Trigonal Hf2MoSe2Te4 from first principles

This crystal was modelled from Nb2MoSe2Te4 (P3m1) by replacing Nb by Ta, then replacing Ta by Hf.

We optimised the atoms and lattice with plane-wave r2SCAN+rVV10 in VASP, keeping the symmetry. We then ran LDA (GPAW) on the result. For comparison we relaxed it with rev-vdW-DF2 (VASP).

Computing times, on virtual CPUs of a shared Intel Xeon server
Method | k-points | One run
r2SCAN+rVV10 (VASP) | 10×10×2 | not given
rev-vdW-DF2 (VASP) | 10×10×2 | not given
LDA (GPAW) | 10×10×2 | 2.4 min on 2 CPUs
r2SCAN (VASP) | 10×10×2 | not given
OFR2 (VASP) | 10×10×2 | not given
PBEsol+DMFT (w2dynamics) | 10×10×2 | not given
One run is the wall time to compute the 9-atom cell from scratch, at fixed geometry with those k-points, plus any analysis of its bands, orbitals and charges, which differs between methods. DMFT's k-points and times are for primitive cells, which can have fewer atoms, and one run covers its bands and all the iterations of its loop.

The density of states is a broadened average over interpolated bands, and can be 20% or more from the value at the Fermi level itself.

The crystal is trigonal (P3m1). Its primitive cell in fractional coordinates:
a, b, c = 3.691, 3.691, 21.295 Å; α, β, γ = 90°, 90°, 120°
Se 0.3333 0.6667 0.5764
Se 0.3333 0.6667 0.7219
Hf 0 0 0.9918
Hf 0.3333 0.6667 0.3334
Mo 0 0 0.6492
Te 0 0 0.2444
Te 0 0 0.4223
Te 0.3333 0.6667 0.0809
Te 0.3333 0.6667 0.9029

Property | Method and value
Formation energy (eV/atom) | r2SCAN+rVV10 gives −0.640, rev-vdW-DF2 gives −0.542
Volume per atom (Å³) | r2SCAN+rVV10 gives 27.91, rev-vdW-DF2 gives 27.04
Density of states at E_F (states/eV per atom) | r2SCAN+rVV10 gives 0.27, rev-vdW-DF2 gives 0.46, LDA gives 0.40

It has no band gap in r2SCAN+rVV10. Dynamical mean-field theory (PBEsol+DMFT in w2dynamics; U = 3.2 eV and J = 0.53 eV on Mo d; a static U of 3 eV on Se p and 2 eV on Te p) describes the paramagnet at 600 K. Such results depend on U and J, and some true Mott insulators stay metals. The paramagnet is a Fermi liquid. It has a mass enhancement of 1.1 and no large unscreened d moment.